Hf4Si2CO (P-3m1)

Hf4Si2CO was built from Ti4Si2CN (P-3m1) by replacing Ti by Hf, then replacing N by O.

How was it computed?
We optimised the atoms and lattice with plane-wave r2SCAN, keeping the symmetry. For comparison we relaxed it with the hybrid HSE06 and PBEsol.

Computing times, on virtual CPUs of a shared AMD EPYC server
Method | k-points | One run
r2SCAN | 14×14×3 | 61 s on 1 CPU
PBEsol | 14×14×3 | 38 s on 1 CPU
HSE06 | 11×11×3 | 58 s on 8 CPUs
One run is the wall time to compute the 8-atom cell from scratch, at fixed geometry with those k-points, plus any analysis of its bands, orbitals and charges, which differs between methods.

The formation energy's elemental references include diamond-cubic C. HSE06 tends to make a metal's bands too wide and its moments too large, so a GGA is often nearer to measurement. The density of states is a broadened average over interpolated bands, and can be 20% or more from the value at the Fermi level itself.

Where are the atoms?
The crystal is trigonal (P-3m1). Its primitive cell in JSON:
{"lattice_angstrom": [[3.182, 0.0, 0.0], [-1.591, 2.7557, 0.0], [0.0, 0.0, 13.6935]], "species": ["C", "O", "Si", "Si", "Hf", "Hf", "Hf", "Hf"], "fractional": [[0.0, 0.0, 0.0], [0.0, 0.0, 0.5], [0.3333, 0.6667, 0.7525], [0.6667, 0.3333, 0.2475], [0.3333, 0.6667, 0.0947], [0.6667, 0.3333, 0.9053], [0.3333, 0.6667, 0.3968], [0.6667, 0.3333, 0.6032]]}

What does the calculation predict?
Property | r2SCAN | HSE06 | PBEsol
Formation energy (eV/atom) | −1.112 | −1.062 | −1.124
Volume per atom (Å³) | 15.01 | 15.00 | 14.76
Bulk modulus (GPa) | 172 | 174 | 174
Density of states at E_F (states/eV per atom) | 0.30 | 0.24 | 0.34
Shear modulus (GPa) | 82 | 93 | 79

It has no band gap in r2SCAN, and the states at the Fermi level are mainly Hf d. It has none in HSE06 either.

What is known of its stability?
At 0 K, PBEsol finds no imaginary vibration at the zone centre, though the machine-learned potential SevenNet-0 finds it unstable, with imaginary vibration in a supercell of 32 atoms (down to 119i cm⁻¹).